Relaxed structures from a DFT study of Bi on As's site in GaAs (F-43m); neutral

They can include metastable forms, forms that only their symmetry keeps from distorting, and reference structures, such as a clean host or a free molecule. Many lattices were held, and may come from another functional.

A supercell with the defect (31 As, 1 Bi and 32 Ga atoms), relaxed in r2SCAN:
64
Lattice="0 11.3437 0 -11.3437 0 0 0 0 11.3437" pbc="T T T"
Ga -5.668 0 0.001
Ga -2.841 2.835 0.001
Ga -5.656 5.687 -0.001
Ga 0 5.676 0.001
Ga -8.508 8.503 0.001
Ga -2.852 8.491 -0.001
Bi -9.925 1.419 1.417
As -4.253 1.418 1.417
As -7.057 4.287 1.418
As -1.45 4.287 1.417
As -9.925 7.09 1.417
As -4.253 7.09 1.417
As -7.057 9.894 1.417
As -1.449 9.894 1.418
Ga -2.841 0 2.836
Ga -5.668 2.835 2.836
Ga -8.508 5.676 2.836
Ga -2.853 5.687 2.838
Ga -5.656 8.491 2.838
Ga 0 8.503 2.836
Ga -0.103 2.937 2.939
Ga -8.406 11.241 2.939
As -7.057 1.419 4.285
As -1.45 1.418 4.286
As -9.925 4.287 4.286
As -4.254 4.257 4.256
As -7.087 7.09 4.256
As -1.42 7.091 4.256
As -9.926 9.894 4.286
As -4.253 9.924 4.256
Ga 0 0 5.677
Ga -8.508 2.835 5.677
Ga -2.853 2.837 5.689
Ga -5.673 5.671 5.672
Ga -0.002 5.687 5.688
Ga -8.507 8.491 5.688
Ga -2.836 8.508 5.672
Ga -5.656 11.342 5.688
As -9.925 1.419 7.089
As -4.253 1.418 7.089
As -7.087 4.257 7.089
As -1.42 4.257 7.09
As -9.925 7.09 7.089
As -4.253 7.09 7.089
As -7.087 9.924 7.09
As -1.42 9.924 7.089
Ga -8.508 0 8.504
Ga -5.656 2.837 8.492
Ga 0 2.835 8.504
Ga -8.507 5.687 8.492
Ga -2.836 5.671 8.509
Ga -5.673 8.508 8.509
Ga -0.002 8.491 8.492
Ga -2.853 11.342 8.492
As -7.057 1.418 9.893
As -1.45 1.419 9.893
As -9.926 4.287 9.893
As -4.253 4.257 9.923
As -7.087 7.091 9.923
As -1.42 7.09 9.923
As -9.925 9.894 9.893
As -4.254 9.924 9.923
Ga -8.406 2.938 11.242
Ga -0.103 11.241 11.242

A supercell with the defect (107 As, 1 Bi and 108 Ga atoms), relaxed in r2SCAN:
216
Lattice="0 17.0155 0 -17.0155 0 0 0 0 17.0155" pbc="T T T"
Ga -11.337 0.002 0.002
Ga -2.842 2.834 0.002
Ga -17.014 5.678 0.002
Ga -11.316 5.699 -0.001
Ga -14.182 14.174 0.002
Ga -2.863 14.153 -0.001
Bi -15.598 1.418 1.418
As -9.92 1.418 1.418
As -4.26 1.418 1.418
As -12.724 4.292 1.417
As -7.09 4.255 1.418
As -1.457 4.292 1.419
As -15.598 7.095 1.418
As -9.909 7.107 1.421
As -4.272 7.107 1.415
As -12.76 9.925 1.418
As -7.09 9.926 1.418
As -1.42 9.926 1.418
As -9.909 12.744 1.415
As -4.271 12.745 1.421
As -15.598 12.756 1.418
As -12.723 15.559 1.419
As -7.09 15.596 1.418
As -1.456 15.56 1.417
Ga -2.842 0.002 2.834
Ga -11.338 2.834 2.834
Ga -5.673 2.839 2.839
Ga -14.181 5.678 2.834
Ga -8.505 5.674 2.838
Ga -2.864 5.7 2.837
Ga -11.341 8.511 2.838
Ga -5.679 8.515 2.839
Ga -0.003 8.51 2.839
Ga -14.176 11.342 2.839
Ga -8.5 11.336 2.839
Ga -2.838 11.341 2.837
Ga -17.013 14.174 2.834
Ga -11.315 14.152 2.837
Ga -5.674 14.177 2.838
Ga -8.506 17.013 2.839
Ga -0.106 2.944 2.942
Ga -14.072 16.909 2.942
As -12.723 1.417 4.293
As -7.09 1.418 4.256
As -1.455 1.419 4.291
As -15.599 4.292 4.293
As -9.924 4.254 4.255
As -4.258 4.258 4.258
As -12.761 7.091 4.255
As -7.09 7.092 4.257
As -1.422 7.094 4.258
As -15.598 9.926 4.256
As -9.924 9.925 4.257
As -4.256 9.926 4.257
As -12.758 12.757 4.258
As -7.09 12.759 4.257
As -1.419 12.76 4.255
As -15.597 15.56 4.291
As -9.921 15.593 4.258
As -4.256 15.596 4.255
Ga -17.013 0.002 5.678
Ga -11.315 -0.001 5.7
Ga -5.674 -0.002 5.674
Ga -14.181 2.834 5.678
Ga -8.505 2.838 5.674
Ga -2.863 2.837 5.699
Ga -11.343 5.672 5.672
Ga -5.674 5.675 5.675
Ga -0.001 5.7 5.7
Ga -14.178 8.511 5.674
Ga -8.508 8.508 5.674
Ga -2.839 8.511 5.675
Ga -11.341 11.341 5.674
Ga -5.672 11.344 5.674
Ga -0.001 11.341 5.674
Ga -14.179 14.153 5.699
Ga -8.505 14.177 5.674
Ga -2.836 14.179 5.672
As -15.598 1.418 7.096
As -9.908 1.421 7.108
As -4.271 1.415 7.107
As -12.761 4.254 7.092
As -7.09 4.256 7.092
As -1.422 4.258 7.094
As -15.594 7.107 7.107
As -9.926 7.09 7.09
As -4.255 7.091 7.091
As -12.759 9.925 7.092
As -7.09 9.926 7.091
As -1.421 9.926 7.092
As -15.601 12.745 7.107
As -9.925 12.76 7.091
As -4.254 12.761 7.09
As -12.758 15.593 7.094
As -7.09 15.595 7.092
As -1.419 15.597 7.092
Ga -2.838 -0.002 8.51
Ga -11.341 2.838 8.511
Ga -5.679 2.839 8.515
Ga -0.003 2.839 8.509
Ga -14.178 5.674 8.511
Ga -8.508 5.674 8.507
Ga -2.838 5.675 8.51
Ga -11.342 8.508 8.507
Ga -5.672 8.509 8.508
Ga -0.003 8.515 8.515
Ga -14.177 11.337 8.515
Ga -8.507 11.343 8.508
Ga -2.838 11.344 8.507
Ga -11.341 14.177 8.51
Ga -5.672 14.178 8.507
Ga -0.001 14.178 8.51
Ga -14.176 17.013 8.509
Ga -8.5 17.013 8.515
As -12.76 1.418 9.926
As -7.09 1.418 9.926
As -1.42 1.418 9.926
As -15.598 4.255 9.926
As -9.924 4.256 9.926
As -4.256 4.257 9.926
As -12.759 7.092 9.926
As -7.09 7.091 9.926
As -1.421 7.092 9.926
As -15.598 9.926 9.926
As -9.925 9.926 9.926
As -4.255 9.926 9.926
As -12.759 12.759 9.926
As -7.09 12.761 9.926
As -1.421 12.759 9.925
As -15.598 15.596 9.926
As -9.924 15.595 9.926
As -4.256 15.595 9.925
Ga -11.341 -0.002 11.341
Ga -14.177 2.839 11.342
Ga -8.5 2.839 11.336
Ga -2.838 2.838 11.341
Ga -11.341 5.675 11.341
Ga -5.671 5.674 11.344
Ga -0.002 5.674 11.341
Ga -14.177 8.515 11.336
Ga -8.507 8.509 11.343
Ga -2.838 8.508 11.344
Ga -11.342 11.344 11.344
Ga -5.672 11.343 11.343
Ga -0.003 11.336 11.336
Ga -14.178 14.177 11.341
Ga -8.508 14.178 11.344
Ga -2.839 14.177 11.341
Ga -5.679 17.013 11.336
Ga -0.003 17.013 11.342
As -9.909 1.415 12.745
As -4.272 1.421 12.744
As -15.601 7.107 12.745
As -15.594 12.744 12.744
As -15.598 1.418 12.756
As -12.758 4.258 12.757
As -7.09 4.256 12.76
As -1.419 4.255 12.76
As -9.925 7.091 12.76
As -4.254 7.09 12.762
As -12.759 9.926 12.76
As -7.09 9.926 12.761
As -1.421 9.925 12.76
As -9.926 12.761 12.762
As -4.255 12.76 12.761
As -12.761 15.596 12.76
As -7.09 15.595 12.76
As -1.423 15.593 12.757
Ga -14.181 0.002 14.173
Ga -8.505 -0.002 14.177
Ga -2.864 -0.001 14.151
Ga -17.014 2.834 14.173
Ga -11.316 2.837 14.152
Ga -5.675 2.838 14.177
Ga -14.178 5.7 14.152
Ga -8.505 5.675 14.176
Ga -2.836 5.672 14.179
Ga -11.341 8.511 14.177
Ga -5.671 8.508 14.177
Ga -0.002 8.511 14.177
Ga -14.178 11.341 14.177
Ga -8.508 11.344 14.177
Ga -2.839 11.341 14.177
Ga -11.343 14.179 14.179
Ga -5.674 14.177 14.177
Ga -0.001 14.152 14.151
As -12.724 1.419 15.56
As -7.09 1.418 15.596
As -1.457 1.417 15.559
As -15.596 4.292 15.56
As -9.921 4.258 15.593
As -4.256 4.254 15.597
As -12.758 7.094 15.593
As -7.09 7.092 15.595
As -1.419 7.091 15.597
As -15.598 9.925 15.596
As -9.924 9.926 15.595
As -4.256 9.925 15.595
As -12.761 12.759 15.597
As -7.09 12.759 15.595
As -1.422 12.757 15.594
As -15.599 15.559 15.559
As -9.924 15.596 15.597
As -4.258 15.593 15.594
Ga -14.072 2.943 16.908
Ga -0.106 16.909 16.908
Ga -8.506 2.839 17.012
Ga -5.675 5.674 17.014
Ga -14.177 8.509 17.013
Ga -8.5 8.515 17.013
Ga -2.838 8.511 17.014
Ga -11.341 11.341 17.014
Ga -5.679 11.337 17.013
Ga -0.003 11.342 17.012
Ga -8.505 14.177 17.014
Ga -5.673 17.013 17.012

A supercell with the defect (31 As, 1 Bi and 32 Ga atoms), relaxed in HSE06 with r2SCAN's correction to the forces for the k-mesh:
64
Lattice="0 11.3332 0 -11.3332 0 0 0 0 11.3332" pbc="T T T"
Ga -5.663 0 0.001
Ga -2.837 2.833 0.001
Ga 0 5.671 0.001
Ga -8.501 8.496 0.001
Bi -9.916 1.417 1.416
As -4.249 1.417 1.416
As -7.051 4.282 1.417
As -1.447 4.281 1.416
As -9.916 7.084 1.416
As -4.25 7.084 1.417
As -7.052 9.886 1.416
As -1.448 9.886 1.417
Ga -2.838 0 2.833
Ga -5.663 2.833 2.833
Ga -8.501 5.671 2.833
Ga -2.849 5.682 2.835
Ga -5.652 8.484 2.835
Ga 0 8.495 2.833
Ga -0.1 2.932 2.933
Ga -8.401 11.234 2.933
As -7.052 1.418 4.28
As -1.448 1.416 4.281
As -9.916 4.281 4.281
As -4.25 4.252 4.252
As -7.081 7.083 4.252
As -1.418 7.084 4.252
As -9.917 9.886 4.281
As -4.249 9.915 4.252
Ga 0 0 5.671
Ga -8.501 2.833 5.671
Ga -2.849 2.835 5.683
Ga -5.667 5.666 5.667
Ga -0.002 5.682 5.682
Ga -8.499 8.484 5.683
Ga -2.833 8.5 5.667
Ga -5.652 11.331 5.682
As -9.916 1.417 7.083
As -4.25 1.417 7.083
As -7.081 4.252 7.082
As -1.418 4.252 7.084
As -9.917 7.084 7.083
As -4.25 7.083 7.083
As -7.081 9.915 7.084
As -1.418 9.915 7.082
Ga -8.501 0 8.496
Ga -5.651 2.834 8.484
Ga 0 2.833 8.496
Ga -8.499 5.682 8.484
Ga -2.833 5.666 8.5
Ga -5.667 8.5 8.5
Ga -0.002 8.484 8.485
Ga -2.849 11.331 8.485
As -7.051 1.416 9.885
As -1.447 1.418 9.885
As -9.917 4.282 9.885
As -4.249 4.252 9.914
As -7.081 7.084 9.914
As -1.418 7.083 9.914
As -9.916 9.886 9.885
As -4.25 9.915 9.914
Ga -8.4 2.933 11.234
Ga -0.1 11.234 11.234
Ga -5.651 5.682 11.332
Ga -2.849 8.484 11.332

A supercell with the defect (31 As, 1 Bi and 32 Ga atoms), relaxed in PBEsol with r2SCAN's correction to the forces for the k-mesh:
64
Lattice="0 11.3667 0 -11.3667 0 0 0 0 11.3667" pbc="T T T"
Ga -5.679 0 0.001
Ga -2.846 2.841 0.001
Ga 0 5.687 0.001
Ga -8.526 8.52 0.001
Ga -2.858 8.509 -0.001
Bi -9.945 1.422 1.42
As -4.262 1.421 1.421
As -7.072 4.295 1.422
As -1.452 4.295 1.419
As -9.946 7.104 1.421
As -4.262 7.104 1.42
As -7.072 9.914 1.419
As -1.452 9.915 1.422
Ga -2.846 0 2.842
Ga -5.68 2.841 2.842
Ga -8.526 5.687 2.842
Ga -2.858 5.699 2.844
Ga -5.667 8.508 2.844
Ga 0 8.521 2.842
Ga -0.102 2.943 2.944
Ga -8.424 11.264 2.944
As -7.072 1.423 4.294
As -1.452 1.419 4.294
As -9.944 4.295 4.294
As -4.262 4.265 4.264
As -7.102 7.104 4.264
As -1.422 7.105 4.264
As -9.947 9.915 4.294
As -4.262 9.944 4.264
Ga 0 0 5.688
Ga -8.526 2.841 5.688
Ga -2.858 2.843 5.7
Ga -5.684 5.683 5.683
Ga -0.002 5.699 5.7
Ga -8.524 8.509 5.699
Ga -2.842 8.525 5.683
Ga -5.668 11.365 5.7
As -9.946 1.421 7.104
As -4.262 1.421 7.104
As -7.102 4.265 7.103
As -1.422 4.265 7.104
As -9.945 7.105 7.104
As -4.262 7.105 7.104
As -7.102 9.944 7.104
As -1.422 9.944 7.103
Ga -8.526 0 8.521
Ga -5.668 2.843 8.509
Ga 0 2.841 8.521
Ga -8.524 5.699 8.509
Ga -2.842 5.683 8.526
Ga -5.684 8.525 8.526
Ga -0.002 8.508 8.509
Ga -2.858 11.365 8.509
As -7.072 1.42 9.914
As -1.453 1.423 9.913
As -9.947 4.295 9.914
As -4.262 4.265 9.944
As -7.102 7.105 9.944
As -1.423 7.104 9.944
As -9.944 9.914 9.913
As -4.262 9.944 9.944
Ga -8.423 2.944 11.265
Ga -0.102 11.265 11.265
Ga -5.668 5.699 11.365
